Tetragonal NaAgAl2S4 from first principles

NaAgAl2S4 was derived from NaAgGa2S4 (I-4) by replacing Ga by Al.

How was it computed?
We optimised the atoms and lattice with plane-wave HSE06, keeping the symmetry. For comparison we relaxed it with r2SCAN, the machine-learned potential MACE-MPA-0+D3(BJ) and r2SCAN+rVV10.

Computing times, on virtual CPUs of a shared Intel Xeon server
Method | k-points | One run
HSE06 | 4×4×4 | 2.3 min on 1 CPU
r2SCAN | 6×6×6 | 1.7 min on 1 CPU
r2SCAN+rVV10 | 6×6×6 | 53 s on 1 CPU
DD-RSH-CAM | 3×3×3 | 63 s on 1 CPU
MACE-MPA-0+D3(BJ) | n/a | under 1 s on 1 CPU
One run is the wall time to compute the 8-atom cell from scratch, at fixed geometry with those k-points, plus any analysis of its bands, orbitals and charges, which differs between methods. One run of DD-RSH-CAM leaves out the run for its permittivity. Semilocal runs correct the energies, forces and stresses of HSE06 for a coarse k-mesh, and a single run's time leaves them out.

The formation energy's elemental references include the S8 molecule.

Where are the atoms?
The crystal is tetragonal (I-4). Its primitive cell in fractional coordinates:
a, b, c = 6.531, 6.531, 6.531 Å; α, β, γ = 125.8°, 125.8°, 80.21°
Na 0 0 0
S 0.4353 0.8723 0.0501
S 0.1277 0.1778 0.563
S 0.8222 0.3852 0.9499
S 0.6148 0.5647 0.437
Al 0.5 0.5 0
Al 0.75 0.25 0.5
Ag 0.25 0.75 0.5

Na has 4 S at 2.70 Å; Al has 4 S at 2.25 to 2.26 Å; Ag has 4 S at 2.63 Å.

What does the calculation predict?
Property | HSE06 | r2SCAN | MACE-MPA-0+D3(BJ) | r2SCAN+rVV10
Band gap (eV) | 3.57 | 2.93 | n/a | 2.90
Formation energy (eV/atom) | −1.127 | −1.177 | −1.061 | −1.203
Volume per atom (Å³) | 22.11 | 21.94 | 21.46 | 21.65
Bulk modulus (GPa) | n/a | n/a | 54 | n/a
Harmonic-mean electron mass (m_e) | n/a | 0.269 | n/a | 0.266
Harmonic-mean hole mass (m_e) | n/a | 1.88 | n/a | 1.82

In HSE06 the gap is indirect.

What is known of its stability?
At 0 K, HSE06 finds no imaginary vibration at the zone centre.